Relaxed structures: Sc8ZrN6

Hydrostatic pressure was applied to Sc8ZrN6. The atoms and the lattice relaxed at each pressure.

Sc8ZrN6 (R-3), relaxed in PBEsol:
{"group": "R-3", "cell": {"a": 5.533, "c": 23.567}, "sites": [["N", "18f", 0, 0.6661, 0.0568], ["Sc", "6c", 0, 0, 0.3334], ["Sc", "18f", 0.0002, 0.6644, 0.8952], ["Zr", "3a", 0, 0, 0]]}

Sc8ZrN6 (R-3), relaxed in HSE06:
{"group": "R-3", "cell": {"a": 5.559, "c": 23.717}, "sites": [["N", "18f", 0, 0.6658, 0.0568], ["Sc", "6c", 0, 0, 0.3334], ["Sc", "18f", 0.0002, 0.6647, 0.8955], ["Zr", "3a", 0, 0, 0]]}

Sc8ZrN6 (R-3), relaxed in HSE12s:
{"group": "R-3", "cell": {"a": 5.551, "c": 23.705}, "sites": [["N", "18f", 0, 0.6657, 0.0566], ["Sc", "6c", 0, 0, 0.3334], ["Sc", "18f", 0.0002, 0.6647, 0.8955], ["Zr", "3a", 0, 0, 0]]}

Sc8ZrN6 (R-3), at 1.5 GPa, relaxed in r2SCAN:
{"group": "R-3", "cell": {"a": 5.557, "c": 23.668}, "sites": [["N", "18f", 0.0001, 0.6662, 0.0567], ["Sc", "6c", 0, 0, 0.3334], ["Sc", "18f", 0.0002, 0.6645, 0.8949], ["Zr", "3a", 0, 0, 0]]}

Sc8ZrN6 (R-3), at 1.5 GPa, relaxed in PBEsol:
{"group": "R-3", "cell": {"a": 5.516, "c": 23.452}, "sites": [["N", "18f", 0, 0.334, 0.0569], ["Sc", "6c", 0, 0, 0.3334], ["Sc", "18f", 0.0002, 0.3357, 0.8948], ["Zr", "3a", 0, 0, 0]]}

Sc8ZrN6 (R-3), at 1.5 GPa, relaxed in HSE06:
{"group": "R-3", "cell": {"a": 5.542, "c": 23.606}, "sites": [["N", "18f", 0, 0.3343, 0.0569], ["Sc", "6c", 0, 0, 0.3334], ["Sc", "18f", 0.0002, 0.3355, 0.8951], ["Zr", "3a", 0, 0, 0]]}

Sc8ZrN6 (R-3), at 1.5 GPa, relaxed in HSE12s:
{"group": "R-3", "cell": {"a": 5.534, "c": 23.598}, "sites": [["N", "18f", 0, 0.3344, 0.0568], ["Sc", "6c", 0, 0, 0.3334], ["Sc", "18f", 0.0002, 0.3354, 0.8952], ["Zr", "3a", 0, 0, 0]]}

Sc8ZrN6 (R-3), at 3 GPa, relaxed in r2SCAN:
{"group": "R-3", "cell": {"a": 5.54, "c": 23.561}, "sites": [["N", "18f", 0.0001, 0.334, 0.0568], ["Sc", "6c", 0, 0, 0.3334], ["Sc", "18f", 0.0002, 0.3356, 0.8946], ["Zr", "3a", 0, 0, 0]]}

Sc8ZrN6 (R-3), at 3 GPa, relaxed in PBEsol:
{"group": "R-3", "cell": {"a": 5.5, "c": 23.345}, "sites": [["N", "18f", 0, 0.6659, 0.057], ["Sc", "6c", 0, 0, 0.3334], ["Sc", "18f", 0.0002, 0.6646, 0.8944], ["Zr", "3a", 0, 0, 0]]}

Sc8ZrN6 (R-3), at 3 GPa, relaxed in HSE06:
{"group": "R-3", "cell": {"a": 5.526, "c": 23.502}, "sites": [["N", "18f", 0, 0.3344, 0.057], ["Sc", "6c", 0, 0, 0.3334], ["Sc", "18f", 0.0002, 0.3354, 0.8948], ["Zr", "3a", 0, 0, 0]]}

Sc8ZrN6 (R-3), at 3 GPa, relaxed in HSE12s:
{"group": "R-3", "cell": {"a": 5.518, "c": 23.496}, "sites": [["N", "18f", 0, 0.6655, 0.0569], ["Sc", "6c", 0, 0, 0.3334], ["Sc", "18f", 0.0002, 0.6648, 0.8949], ["Zr", "3a", 0, 0, 0]]}

Sc8ZrN6 (R-3), at 4.5 GPa, relaxed in r2SCAN:
{"group": "R-3", "cell": {"a": 5.524, "c": 23.461}, "sites": [["N", "18f", 0.0001, 0.666, 0.0569], ["Sc", "6c", 0, 0, 0.3334], ["Sc", "18f", 0.0002, 0.6646, 0.8943], ["Zr", "3a", 0, 0, 0]]}

Sc8ZrN6 (R-3), at 4.5 GPa, relaxed in PBEsol:
{"group": "R-3", "cell": {"a": 5.484, "c": 23.244}, "sites": [["N", "18f", 0.0001, 0.3342, 0.0572], ["Sc", "6c", 0, 0, 0.3334], ["Sc", "18f", 0.0002, 0.3356, 0.8941], ["Zr", "3a", 0, 0, 0]]}

Sc8ZrN6 (R-3), at 4.5 GPa, relaxed in HSE06:
{"group": "R-3", "cell": {"a": 5.51, "c": 23.403}, "sites": [["N", "18f", 0, 0.3344, 0.0571], ["Sc", "6c", 0, 0, 0.3334], ["Sc", "18f", 0.0002, 0.3353, 0.8945], ["Zr", "3a", 0, 0, 0]]}

Sc8ZrN6 (R-3), at 4.5 GPa, relaxed in HSE12s:
{"group": "R-3", "cell": {"a": 5.503, "c": 23.4}, "sites": [["N", "18f", 0, 0.3346, 0.057], ["Sc", "6c", 0, 0, 0.3334], ["Sc", "18f", 0.0002, 0.3353, 0.8946], ["Zr", "3a", 0, 0, 0]]}
